Relaxed structures: RuCoNi2Si8

In RuCoNi2Si8, every Ru atom was replaced by W or Ir. Each began in the structure of RuCoNi2Si8, and the atoms and the lattice relaxed within its symmetry.

RuCoNi2Si8 (P2/m), relaxed in MS2 (VASP):
{"group": "P2/m", "cell": {"a": 6.696, "b": 3.783, "c": 6.704, "beta": 110.22}, "sites": [["Co", "1a", 0, 0, 0], ["Ni", "1e", 0.5, 0.5, 0], ["Ni", "1g", 0.5, 0, 0.5], ["Ru", "1f", 0, 0.5, 0.5], ["Si", "2m", 0.1305, 0, 0.3617], ["Si", "2m", 0.3687, 0, 0.1233], ["Si", "2n", 0.1243, 0.5, 0.8844], ["Si", "2n", 0.3822, 0.5, 0.6285]]}

WCoNi2Si8 (P2/m), relaxed in MS2 (VASP):
{"group": "P2/m", "cell": {"a": 7.186, "b": 3.586, "c": 7.215, "beta": 117.89}, "sites": [["Co", "1a", 0, 0, 0], ["Ni", "1e", 0.5, 0.5, 0], ["Ni", "1g", 0.5, 0, 0.5], ["Si", "2m", 0.1394, 0, 0.3534], ["Si", "2m", 0.365, 0, 0.1295], ["Si", "2n", 0.119, 0.5, 0.8869], ["Si", "2n", 0.3881, 0.5, 0.6279], ["W", "1f", 0, 0.5, 0.5]]}

IrCoNi2Si8 (P2/m), relaxed in MS2 (VASP):
{"group": "P2/m", "cell": {"a": 6.679, "b": 3.82, "c": 6.701, "beta": 109.59}, "sites": [["Co", "1a", 0, 0, 0], ["Ir", "1f", 0, 0.5, 0.5], ["Ni", "1e", 0.5, 0.5, 0], ["Ni", "1g", 0.5, 0, 0.5], ["Si", "2m", 0.1307, 0, 0.3606], ["Si", "2m", 0.369, 0, 0.1221], ["Si", "2n", 0.1257, 0.5, 0.8864], ["Si", "2n", 0.3847, 0.5, 0.6304]]}
